Relaxed structures: Na2BrI

The Br and I atoms of Na2BrI were arranged in different patterns on the sites that they share. All patterns used one cell of 16 atoms with 8 of these sites, and the atoms and the lattice relaxed.

Na2BrI (R-3m), relaxed in HSE06 (VASP):
{"group": "R-3m", "cell": {"a": 4.406, "c": 21.594}, "sites": [["Br", "3b", 0, 0, 0.5], ["I", "3a", 0, 0, 0], ["Na", "6c", 0, 0, 0.244]]}

Na2BrI (R-3m), relaxed in r2SCAN (VASP):
{"group": "R-3m", "cell": {"a": 4.381, "c": 21.448}, "sites": [["Br", "3b", 0, 0, 0.5], ["I", "3a", 0, 0, 0], ["Na", "6c", 0, 0, 0.2437]]}

Na2BrI (P4/mmm), P2/m order with 67% unlike pairs, relaxed in HSE06 (VASP):
{"group": "P4/mmm", "cell": {"a": 4.426, "c": 6.242}, "sites": [["Br", "1d", 0.5, 0.5, 0.5], ["I", "1a", 0, 0, 0], ["Na", "1b", 0, 0, 0.5], ["Na", "1c", 0.5, 0.5, 0]]}

Na2BrI (P4/mmm), P2/m order with 67% unlike pairs, relaxed in PBEsol (VASP):
{"group": "P4/mmm", "cell": {"a": 4.374, "c": 6.171}, "sites": [["Br", "1d", 0.5, 0.5, 0.5], ["I", "1a", 0, 0, 0], ["Na", "1b", 0, 0, 0.5], ["Na", "1c", 0.5, 0.5, 0]]}

Na2BrI (P4/mmm), P2/m order with 67% unlike pairs, relaxed in r2SCAN (VASP):
{"group": "P4/mmm", "cell": {"a": 4.399, "c": 6.202}, "sites": [["Br", "1d", 0.5, 0.5, 0.5], ["I", "1a", 0, 0, 0], ["Na", "1b", 0, 0, 0.5], ["Na", "1c", 0.5, 0.5, 0]]}

Na2BrI (Imma), relaxed in HSE06 (VASP):
{"group": "Imma", "cell": {"a": 8.826, "b": 12.493, "c": 8.828}, "sites": [["Br", "4a", 0, 0, 0], ["Br", "4d", 0.25, 0.25, 0.75], ["I", "4b", 0, 0, 0.5], ["I", "4c", 0.25, 0.25, 0.25], ["Na", "4e", 0, 0.25, 0.5132], ["Na", "4e", 0, 0.25, 0.9891], ["Na", "8g", 0.25, 0.0061, 0.75]]}

Na2BrI (Imma), relaxed in r2SCAN (VASP):
{"group": "Imma", "cell": {"a": 8.773, "b": 12.415, "c": 8.772}, "sites": [["Br", "4b", 0, 0, 0.5], ["Br", "4d", 0.25, 0.25, 0.75], ["I", "4a", 0, 0, 0], ["I", "4c", 0.25, 0.25, 0.25], ["Na", "4e", 0, 0.25, 0.5122], ["Na", "4e", 0, 0.25, 0.9871], ["Na", "8g", 0.25, 0.0066, 0.75]]}

Na2BrI (R-3m), P2/m order with 50% unlike pairs, relaxed in HSE06 (VASP):
{"group": "R-3m", "cell": {"a": 4.406, "c": 21.593}, "sites": [["Br", "3a", 0, 0, 0], ["I", "3b", 0, 0, 0.5], ["Na", "6c", 0, 0, 0.256]]}

Na2BrI (R-3m), P2/m order with 50% unlike pairs, relaxed in PBEsol (VASP):
{"group": "R-3m", "cell": {"a": 4.356, "c": 21.343}, "sites": [["Br", "3a", 0, 0, 0], ["I", "3b", 0, 0, 0.5], ["Na", "6c", 0, 0, 0.2562]]}

Na2BrI (R-3m), P2/m order with 50% unlike pairs, relaxed in r2SCAN (VASP):
{"group": "R-3m", "cell": {"a": 4.381, "c": 21.452}, "sites": [["Br", "3a", 0, 0, 0], ["I", "3b", 0, 0, 0.5], ["Na", "6c", 0, 0, 0.2563]]}
